Relaxed structures: YScIn2N4

In YScIn2N4, every Y atom was replaced by Al, Ga or La. Each began in the structure of YScIn2N4, and the atoms and the lattice relaxed within its symmetry.

YScIn2N4 (C2/m), relaxed in r2SCAN:
{"group": "C2/m", "cell": {"a": 10.765, "b": 3.336, "c": 5.799, "beta": 100.19}, "sites": [["In", "4i", 0.2482, 0.5, 0.7451], ["N", "4i", 0.1206, 0.5, 0.3825], ["N", "4i", 0.1252, 0, 0.8639], ["Sc", "2c", 0, 0, 0.5], ["Y", "2b", 0, 0.5, 0]]}

YScIn2N4 (C2/m), relaxed in r2SCAN+D3(BJ)-ATM:
{"group": "C2/m", "cell": {"a": 10.737, "b": 3.329, "c": 5.785, "beta": 100.21}, "sites": [["In", "4i", 0.2483, 0.5, 0.7453], ["N", "4i", 0.1206, 0.5, 0.3826], ["N", "4i", 0.1253, 0, 0.864], ["Sc", "2c", 0, 0, 0.5], ["Y", "2b", 0, 0.5, 0]]}

AlScIn2N4 (C2/m), relaxed in r2SCAN+D3(BJ)-ATM:
{"group": "C2/m", "cell": {"a": 10.468, "b": 3.163, "c": 5.484, "beta": 100.05}, "sites": [["Al", "2b", 0, 0.5, 0], ["In", "4i", 0.2499, 0, 0.2474], ["N", "4i", 0.1119, 0, 0.8845], ["N", "4i", 0.1172, 0.5, 0.3606], ["Sc", "2c", 0, 0, 0.5]]}

GaScIn2N4 (C2/m), relaxed in r2SCAN:
{"group": "C2/m", "cell": {"a": 10.575, "b": 3.197, "c": 5.544, "beta": 99.72}, "sites": [["Ga", "2b", 0, 0.5, 0], ["In", "4i", 0.2477, 0, 0.2475], ["N", "4i", 0.1154, 0, 0.8832], ["N", "4i", 0.1194, 0.5, 0.3708], ["Sc", "2c", 0, 0, 0.5]]}

GaScIn2N4 (C2/m), relaxed in PBEsol:
{"group": "C2/m", "cell": {"a": 10.54, "b": 3.191, "c": 5.535, "beta": 99.73}, "sites": [["Ga", "2b", 0, 0.5, 0], ["In", "4i", 0.2475, 0, 0.2478], ["N", "4i", 0.115, 0, 0.8833], ["N", "4i", 0.1188, 0.5, 0.3718], ["Sc", "2c", 0, 0, 0.5]]}

GaScIn2N4 (C2/m), relaxed in r2SCAN+D3(BJ)-ATM:
{"group": "C2/m", "cell": {"a": 10.549, "b": 3.19, "c": 5.53, "beta": 99.73}, "sites": [["Ga", "2b", 0, 0.5, 0], ["In", "4i", 0.2479, 0, 0.2476], ["N", "4i", 0.1154, 0, 0.883], ["N", "4i", 0.1194, 0.5, 0.3705], ["Sc", "2c", 0, 0, 0.5]]}

LaScIn2N4 (C2/m), relaxed in PBEsol:
{"group": "C2/m", "cell": {"a": 10.735, "b": 3.367, "c": 6.11, "beta": 98.89}, "sites": [["In", "4i", 0.2428, 0.5, 0.7278], ["La", "2b", 0, 0.5, 0], ["N", "4i", 0.1201, 0.5, 0.3842], ["N", "4i", 0.1273, 0, 0.8378], ["Sc", "2c", 0, 0, 0.5]]}

LaScIn2N4 (C2/m), relaxed in r2SCAN+D3(BJ)-ATM:
{"group": "C2/m", "cell": {"a": 10.808, "b": 3.366, "c": 6.131, "beta": 98.74}, "sites": [["In", "4i", 0.2426, 0.5, 0.7267], ["La", "2b", 0, 0.5, 0], ["N", "4i", 0.1213, 0.5, 0.3844], ["N", "4i", 0.1281, 0, 0.8365], ["Sc", "2c", 0, 0, 0.5]]}

LaScIn2N4 (C2/m), held on the lattice of YScIn2N4, relaxed in r2SCAN:
{"group": "C2/m", "cell": {"a": 10.766, "b": 3.337, "c": 5.799, "beta": 100.21}, "sites": [["In", "4i", 0.2486, 0.5, 0.7416], ["La", "2b", 0, 0.5, 0], ["N", "4i", 0.1211, 0.5, 0.392], ["N", "4i", 0.1331, 0, 0.8533], ["Sc", "2c", 0, 0, 0.5]]}

LaScIn2N4 (C2/m), held on the lattice of YScIn2N4, relaxed in PBEsol:
{"group": "C2/m", "cell": {"a": 10.681, "b": 3.326, "c": 5.78, "beta": 100.25}, "sites": [["In", "4i", 0.2489, 0.5, 0.7419], ["La", "2b", 0, 0.5, 0], ["N", "4i", 0.1202, 0.5, 0.3917], ["N", "4i", 0.1321, 0, 0.8531], ["Sc", "2c", 0, 0, 0.5]]}

LaScIn2N4 (C2/m), held on the lattice of YScIn2N4, relaxed in r2SCAN+D3(BJ)-ATM:
{"group": "C2/m", "cell": {"a": 10.736, "b": 3.328, "c": 5.785, "beta": 100.19}, "sites": [["In", "4i", 0.2489, 0.5, 0.7418], ["La", "2b", 0, 0.5, 0], ["N", "4i", 0.1211, 0.5, 0.3921], ["N", "4i", 0.1332, 0, 0.8533], ["Sc", "2c", 0, 0, 0.5]]}
